Computed properties of Ga3Al2As3Sb2 (Cm)

The starting structure is that of GaAs (F-43m), with 2/5 of the Ga replaced by Al and 2/5 of the As replaced by Sb in one ordered arrangement.

Structure relaxed by HSE06 in our DFT code. Also run on that structure: the hybrid HISS+SOC (our DFT code). Relaxed separately: r2SCAN (our DFT code).

Computing times, on virtual CPUs of a shared AMD EPYC server
Method | k-points | One run
HSE06 (our DFT code) | 6×6×6 | 83 s on 8 CPUs
r2SCAN (our DFT code) | 6×6×6 | 3.1 min on 1 CPU
r2SCAN+rVV10 (our DFT code) | 6×6×6 | 53 s on 2 CPUs
MGGAC (VASP) | 6×6×6 | not given
HISS+SOC (our DFT code) | 3×3×3 | 2.9 min on 4 CPUs
One run is the wall time to compute the 10-atom cell from scratch, at fixed geometry with those k-points, plus any analysis of its bands, orbitals and charges, which differs between methods.

HISS is a doubly range-separated hybrid on PBE, with exact exchange only at middle range.

The crystal is monoclinic (Cm). Its primitive cell in extended XYZ format, in Å:
10
Lattice="0 -4.1537 0 -6.8701 2.0768 0.0074 -1.8641 2.0768 -8.8432" pbc="T T T"
Al -6.293 0 -3.533
Al -5.506 2.077 -6.9
Ga -6.78 -2.077 -0.131
Ga -3.207 -2.077 -1.891
Ga -2.539 0 -5.206
As -1.883 -2.077 -3.978
As -4.976 0 -5.635
As -5.649 2.077 -2.318
Sb -8.077 2.077 -7.488
Sb -2.516 0 -0.462

Method | Band gap (eV) | Formation energy (eV/atom) | Volume per atom (Å³) | Harmonic-mean hole mass (m_e)
HSE06 | 1.38 | −0.404 | 25.24 | n/a
r2SCAN | 1.10 | −0.396 | 25.16 | 0.16
HISS+SOC | 1.62 | n/a | n/a | n/a

In HSE06 the gap is direct. Local-orbital PBEsol in the program GPAW disagrees on the band gap, giving 0.59 eV. PBEsol in our DFT code disagrees on the band gap, giving 0.61 eV.

At 0 K, PBEsol in our DFT code finds no imaginary vibration at the zone centre.